Relaxed structures: Mo2VReS8

One point defect at a time was put into Mo2VReS8: Mo-on-S antisite (next to 2 Mo and 1 Re); Mo vacancy (site 2 of 2). The perfect cell has 24 atoms. Its lattice was held, and the atoms relaxed.

Mo2VReS8 (Pmm2), relaxed in rev-vdW-DF2 (VASP):
{"group": "Pmm2", "cell": {"a": 3.172, "b": 11.855, "c": 5.483}, "sites": [["Mo", "1c", 0.5, 0, 0.1729], ["Mo", "1d", 0.5, 0.5, 0.8343], ["Re", "1a", 0, 0, 0.6589], ["S", "2g", 0, 0.1337, 0.3333], ["S", "2g", 0, 0.3713, 0.6612], ["S", "2h", 0.5, 0.1299, 0.8308], ["S", "2h", 0.5, 0.3738, 0.1746], ["V", "1b", 0, 0.5, 0.334]]}

Mo2VReS8 (Pmm2), relaxed in optB88-vdW (CP2K):
{"group": "Pmm2", "cell": {"a": 3.216, "b": 12.038, "c": 5.549}, "sites": [["Mo", "1c", 0.5, 0, 0.1726], ["Mo", "1d", 0.5, 0.5, 0.8358], ["Re", "1a", 0, 0, 0.6572], ["S", "2g", 0, 0.1317, 0.3337], ["S", "2g", 0, 0.3727, 0.6624], ["S", "2h", 0.5, 0.1272, 0.8278], ["S", "2h", 0.5, 0.3752, 0.176], ["V", "1b", 0, 0.5, 0.3346]]}

A neutral Mo-on-S antisite (next to 2 Mo and 1 Re) in Mo2VReS8 (Pmm2), 24-atom cell, relaxed in rev-vdW-DF2 (VASP):
24
Lattice="-5.4834 -3.1721 0 -5.4834 3.1721 0 0 0 -11.8553" pbc="T T T"
Mo -4.584 -1.605 -11.688
Re -7.354 0 -11.698
Re -1.861 0 -11.745
Mo -4.584 1.605 -11.688
S -6.456 -1.619 -10.181
S -3.635 0 -10.171
S -6.456 1.619 -10.181
Mo -9.107 0 -9.277
S -4.512 -1.601 -7.664
S -7.312 0 -7.672
S -4.512 1.601 -7.664
S -1.849 0 -7.65
V -9.112 0 -6.163
Mo -6.391 -1.612 -6.144
V -3.608 0 -6.149
Mo -6.391 1.612 -6.144
S -4.508 -1.592 -4.643
S -7.329 0 -4.612
S -1.85 0 -4.578
S -4.508 1.592 -4.643
S -6.424 -1.578 -1.413
S -9.151 0 -1.37
S -3.685 0 -1.424
S -6.424 1.578 -1.413

A neutral Mo-on-S antisite (next to 2 Mo and 1 Re) in Mo2VReS8 (Pmm2), 24-atom cell, relaxed in optB88-vdW (CP2K):
24
Lattice="-5.5494 -3.2159 0 -5.5494 3.2159 0 0 0 -12.0377" pbc="T T T"
Mo -4.641 -1.63 -11.855
Re -7.443 0 -11.874
Re -1.89 0 -11.915
Mo -4.641 1.63 -11.855
S -6.552 -1.639 -10.356
S -6.552 1.639 -10.356
S -3.677 0 -10.338
Mo -9.208 0 -9.444
S -4.56 -1.628 -7.778
S -7.397 0 -7.78
S -1.869 0 -7.754
S -4.56 1.628 -7.778
V -9.218 0 -6.267
V -3.65 0 -6.252
Mo -6.463 -1.635 -6.245
Mo -6.463 1.635 -6.245
S -4.557 -1.614 -4.74
S -7.412 0 -4.706
S -1.87 0 -4.671
S -4.557 1.614 -4.74
S -6.514 -1.604 -1.402
S -9.257 0 -1.359
S -3.723 0 -1.416
S -6.514 1.604 -1.402

A neutral Mo vacancy (site 2 of 2) in Mo2VReS8 (Pmm2), 24-atom cell, relaxed in rev-vdW-DF2 (VASP):
{"group": "Amm2", "cell": {"a": 11.855, "b": 6.344, "c": 10.967}, "sites": [["Mo", "2a", 0, 0, 0.1717], ["Mo", "2a", 0, 0, 0.6676], ["Mo", "2b", 0.5, 0, 0.3374], ["Re", "4d", 0, 0.2307, 0.4163], ["S", "4c", 0.1272, 0, 0.8407], ["S", "4c", 0.1386, 0, 0.3329], ["S", "4c", 0.3743, 0, 0.657], ["S", "4c", 0.3755, 0, 0.1632], ["S", "8f", 0.1317, 0.2497, 0.0839], ["S", "8f", 0.372, 0.2484, 0.4196], ["V", "4e", 0.5, 0.242, 0.5781]]}

A neutral Mo vacancy (site 2 of 2) in Mo2VReS8 (Pmm2), 24-atom cell, relaxed in optB88-vdW (CP2K):
{"group": "Amm2", "cell": {"a": 12.038, "b": 6.432, "c": 11.099}, "sites": [["Mo", "2a", 0, 0, 0.1711], ["Mo", "2a", 0, 0, 0.6673], ["Mo", "2b", 0.5, 0, 0.3382], ["Re", "4d", 0, 0.2308, 0.4161], ["S", "4c", 0.125, 0, 0.8412], ["S", "4c", 0.1355, 0, 0.3333], ["S", "4c", 0.3761, 0, 0.6569], ["S", "4c", 0.3767, 0, 0.1634], ["S", "8f", 0.1297, 0.2499, 0.0829], ["S", "8f", 0.373, 0.2471, 0.4202], ["V", "4e", 0.5, 0.2416, 0.578]]}
